Relaxed structures: LaTaO4

Biaxial strain was applied to LaTaO4 in the (001) plane. Positive strain is tensile. Indices refer to the conventional cell of the ordered crystal (I41/a). The atoms and the rest of the lattice relaxed, so that the only stress is the imposed one.

LaTaO4 (I41/a), relaxed in SCAN+rVV10 (VASP):
{"group": "I4_1/a", "origin": 2, "cell": {"a": 5.382, "c": 11.535}, "sites": [["La", "4b", 0, 0.25, 0.625], ["O", "16f", 0.1637, 0.0082, 0.2123], ["Ta", "4a", 0, 0.25, 0.125]]}

LaTaO4 (I41/a), relaxed in r2SCANh+SOC (our DFT code):
{"group": "I4_1/a", "origin": 2, "cell": {"a": 5.399, "c": 11.587}, "sites": [["La", "4b", 0, 0.25, 0.625], ["O", "16f", 0.1618, 0.008, 0.2114], ["Ta", "4a", 0, 0.25, 0.125]]}

LaTaO4 (I41/a), +1.2% biaxial strain in the (001) plane, relaxed in HSE06 (our DFT code):
{"group": "I4_1/a", "origin": 2, "cell": {"a": 5.468, "c": 11.491}, "sites": [["La", "4b", 0, 0.25, 0.625], ["O", "16f", 0.1584, 0.0079, 0.2115], ["Ta", "4a", 0, 0.25, 0.125]]}

LaTaO4 (I41/a), +1.2% biaxial strain in the (001) plane, relaxed in PBEsol (our DFT code):
{"group": "I4_1/a", "origin": 2, "cell": {"a": 5.439, "c": 11.359}, "sites": [["La", "4b", 0, 0.25, 0.625], ["O", "16f", 0.164, 0.009, 0.2133], ["Ta", "4a", 0, 0.25, 0.125]]}

LaTaO4 (I41/a), +1.2% biaxial strain in the (001) plane, relaxed in r2SCAN (our DFT code):
{"group": "I4_1/a", "origin": 2, "cell": {"a": 5.473, "c": 11.489}, "sites": [["La", "4b", 0, 0.25, 0.625], ["O", "16f", 0.1599, 0.0088, 0.212], ["Ta", "4a", 0, 0.25, 0.125]]}

LaTaO4 (I41/a), +1.2% biaxial strain in the (001) plane, relaxed in SCAN+rVV10 (VASP):
{"group": "I4_1/a", "origin": 2, "cell": {"a": 5.447, "c": 11.415}, "sites": [["La", "4b", 0, 0.25, 0.625], ["O", "16f", 0.1614, 0.0092, 0.2127], ["Ta", "4a", 0, 0.25, 0.125]]}

LaTaO4 (I41/a), +1.2% biaxial strain in the (001) plane, relaxed in r2SCANh+SOC (our DFT code):
{"group": "I4_1/a", "origin": 2, "cell": {"a": 5.464, "c": 11.472}, "sites": [["La", "4b", 0, 0.25, 0.625], ["O", "16f", 0.1596, 0.009, 0.2118], ["Ta", "4a", 0, 0.25, 0.125]]}

LaTaO4 (I41/a), +2.4% biaxial strain in the (001) plane, relaxed in HSE06 (our DFT code):
{"group": "I4_1/a", "origin": 2, "cell": {"a": 5.532, "c": 11.385}, "sites": [["La", "4b", 0, 0.25, 0.625], ["O", "16f", 0.1551, 0.0087, 0.212], ["Ta", "4a", 0, 0.25, 0.125]]}

LaTaO4 (I41/a), +2.4% biaxial strain in the (001) plane, relaxed in PBEsol (our DFT code):
{"group": "I4_1/a", "origin": 2, "cell": {"a": 5.504, "c": 11.255}, "sites": [["La", "4b", 0, 0.25, 0.625], ["O", "16f", 0.1609, 0.0097, 0.2137], ["Ta", "4a", 0, 0.25, 0.125]]}

LaTaO4 (I41/a), +2.4% biaxial strain in the (001) plane, relaxed in r2SCAN (our DFT code):
{"group": "I4_1/a", "origin": 2, "cell": {"a": 5.538, "c": 11.382}, "sites": [["La", "4b", 0, 0.25, 0.625], ["O", "16f", 0.1568, 0.0096, 0.2125], ["Ta", "4a", 0, 0.25, 0.125]]}

LaTaO4 (I41/a), +2.4% biaxial strain in the (001) plane, relaxed in SCAN+rVV10 (VASP):
{"group": "I4_1/a", "origin": 2, "cell": {"a": 5.512, "c": 11.306}, "sites": [["La", "4b", 0, 0.25, 0.625], ["O", "16f", 0.1584, 0.01, 0.2132], ["Ta", "4a", 0, 0.25, 0.125]]}

LaTaO4 (I41/a), +2.4% biaxial strain in the (001) plane, relaxed in r2SCANh+SOC (our DFT code):
{"group": "I4_1/a", "origin": 2, "cell": {"a": 5.529, "c": 11.365}, "sites": [["La", "4b", 0, 0.25, 0.625], ["O", "16f", 0.1566, 0.0098, 0.2123], ["Ta", "4a", 0, 0.25, 0.125]]}

LaTaO4 (I41/a), +3.6% biaxial strain in the (001) plane, relaxed in HSE06 (our DFT code):
{"group": "I4_1/a", "origin": 2, "cell": {"a": 5.597, "c": 11.285}, "sites": [["La", "4b", 0, 0.25, 0.625], ["O", "16f", 0.1508, 0.0094, 0.2128], ["Ta", "4a", 0, 0.25, 0.125]]}

LaTaO4 (I41/a), +3.6% biaxial strain in the (001) plane, relaxed in PBEsol (our DFT code):
{"group": "I4_1/a", "origin": 2, "cell": {"a": 5.568, "c": 11.157}, "sites": [["La", "4b", 0, 0.25, 0.625], ["O", "16f", 0.1569, 0.0103, 0.2143], ["Ta", "4a", 0, 0.25, 0.125]]}

LaTaO4 (I41/a), +3.6% biaxial strain in the (001) plane, relaxed in r2SCAN (our DFT code):
{"group": "I4_1/a", "origin": 2, "cell": {"a": 5.603, "c": 11.28}, "sites": [["La", "4b", 0, 0.25, 0.625], ["O", "16f", 0.153, 0.0103, 0.2131], ["Ta", "4a", 0, 0.25, 0.125]]}

LaTaO4 (I41/a), +3.6% biaxial strain in the (001) plane, relaxed in SCAN+rVV10 (VASP):
{"group": "I4_1/a", "origin": 2, "cell": {"a": 5.576, "c": 11.202}, "sites": [["La", "4b", 0, 0.25, 0.625], ["O", "16f", 0.1546, 0.0108, 0.2139], ["Ta", "4a", 0, 0.25, 0.125]]}

LaTaO4 (I41/a), +3.6% biaxial strain in the (001) plane, relaxed in r2SCANh+SOC (our DFT code):
{"group": "I4_1/a", "origin": 2, "cell": {"a": 5.594, "c": 11.264}, "sites": [["La", "4b", 0, 0.25, 0.625], ["O", "16f", 0.1528, 0.0105, 0.2129], ["Ta", "4a", 0, 0.25, 0.125]]}

LaTaO4 (I41/a), +3.6% biaxial strain in the (001) plane, other dimensions held, relaxed in HSE06 (our DFT code):
{"group": "I4_1/a", "origin": 2, "cell": {"a": 5.597, "c": 11.605}, "sites": [["La", "4b", 0, 0.25, 0.625], ["O", "16f", 0.1469, 0.0067, 0.2105], ["Ta", "4a", 0, 0.25, 0.125]]}

LaTaO4 (I41/a), +3.6% biaxial strain in the (001) plane, other dimensions held, relaxed in PBEsol (our DFT code):
{"group": "I4_1/a", "origin": 2, "cell": {"a": 5.568, "c": 11.472}, "sites": [["La", "4b", 0, 0.25, 0.625], ["O", "16f", 0.1521, 0.0071, 0.212], ["Ta", "4a", 0, 0.25, 0.125]]}

LaTaO4 (I41/a), +3.6% biaxial strain in the (001) plane, other dimensions held, relaxed in r2SCAN (our DFT code):
{"group": "I4_1/a", "origin": 2, "cell": {"a": 5.603, "c": 11.607}, "sites": [["La", "4b", 0, 0.25, 0.625], ["O", "16f", 0.1486, 0.0074, 0.2108], ["Ta", "4a", 0, 0.25, 0.125]]}

LaTaO4 (I41/a), +3.6% biaxial strain in the (001) plane, other dimensions held, relaxed in SCAN+rVV10 (VASP):
{"group": "I4_1/a", "origin": 2, "cell": {"a": 5.576, "c": 11.535}, "sites": [["La", "4b", 0, 0.25, 0.625], ["O", "16f", 0.15, 0.0076, 0.2115], ["Ta", "4a", 0, 0.25, 0.125]]}

LaTaO4 (I41/a), +3.6% biaxial strain in the (001) plane, other dimensions held, relaxed in r2SCANh+SOC (our DFT code):
{"group": "I4_1/a", "origin": 2, "cell": {"a": 5.594, "c": 11.587}, "sites": [["La", "4b", 0, 0.25, 0.625], ["O", "16f", 0.1485, 0.0076, 0.2106], ["Ta", "4a", 0, 0.25, 0.125]]}
